Relaxed structures: SiWN2

Films of SiWN2 with (11-20) faces were cut to different thicknesses. Each has the bulk's composition, and bare surfaces. Indices refer to the conventional cell of the ordered crystal (P3m1). The in-plane lattice was held at the bulk's, and all atoms relaxed.

The (11-20) surface of SiWN2 (P3m1), 4.3 Å film, relaxed in PBE (GPAW):
12
Lattice="5.8292 0 0 0 5.0186 0 0 0 15.8961" pbc="T T F"
Si 0.753 4.138 6.302
N 2.572 4.284 6.529
N 0.073 0.793 6.562
W 3.933 0.741 6.706
Si 0.733 1.666 7.948
N 2.525 1.716 7.948
N 0.22 3.36 7.948
W 3.719 3.458 7.948
W 3.933 0.741 9.19
N 0.073 0.793 9.334
N 2.572 4.284 9.368
Si 0.753 4.138 9.594

The (11-20) surface of SiWN2 (P3m1), 5.8 Å film, relaxed in PBE (GPAW):
16
Lattice="5.8292 0 0 0 5.0186 0 0 0 17.3442" pbc="T T F"
Si 0.768 4.138 6.203
N 2.589 4.313 6.52
N 0.052 0.764 6.612
W 3.913 0.73 6.767
Si 0.735 1.667 7.925
N 2.515 1.703 7.914
N 0.222 3.36 7.911
W 3.779 3.4 7.928
N 0.222 0.851 9.433
W 3.779 0.89 9.416
Si 0.735 4.176 9.419
N 2.515 4.212 9.43
W 3.913 3.239 10.577
N 0.052 3.273 10.732
N 2.589 1.803 10.824
Si 0.768 1.628 11.141

The (11-20) surface of SiWN2 (P3m1), 7.2 Å film, relaxed in PBE (GPAW):
20
Lattice="5.8292 0 0 0 5.0186 0 0 0 18.7923" pbc="T T F"
Si 0.789 4.126 6.17
N 2.595 4.311 6.521
N 0.058 0.753 6.581
W 3.92 0.735 6.755
Si 0.745 1.673 7.869
N 2.511 1.71 7.904
N 0.196 3.348 7.927
W 3.776 3.404 7.94
N 0.224 0.86 9.396
W 3.786 0.86 9.396
Si 0.735 4.166 9.396
N 2.508 4.181 9.396
Si 0.745 1.673 10.923
N 2.511 1.71 10.889
N 0.196 3.348 10.865
W 3.776 3.404 10.853
W 3.92 0.735 12.037
N 0.058 0.753 12.211
N 2.595 4.311 12.271
Si 0.789 4.126 12.622

The (11-20) surface of SiWN2 (P3m1), 8.7 Å film, relaxed in PBE (GPAW):
24
Lattice="5.8292 0 0 0 5.0186 0 0 0 20.2403" pbc="T T F"
Si 0.807 4.126 6.139
N 2.601 4.315 6.531
N 0.059 0.744 6.577
W 3.921 0.735 6.776
Si 0.744 1.673 7.857
N 2.503 1.711 7.908
N 0.19 3.341 7.918
W 3.777 3.401 7.946
W 3.791 0.846 9.403
N 0.208 0.856 9.401
Si 0.752 4.177 9.35
N 2.506 4.188 9.402
N 2.506 1.678 10.838
N 0.208 3.365 10.839
W 3.791 3.355 10.837
Si 0.752 1.667 10.89
N 0.19 0.832 12.322
W 3.777 0.891 12.294
N 2.503 4.221 12.332
Si 0.744 4.182 12.384
W 3.921 3.244 13.464
N 2.601 1.806 13.709
N 0.059 3.253 13.663
Si 0.807 1.616 14.101
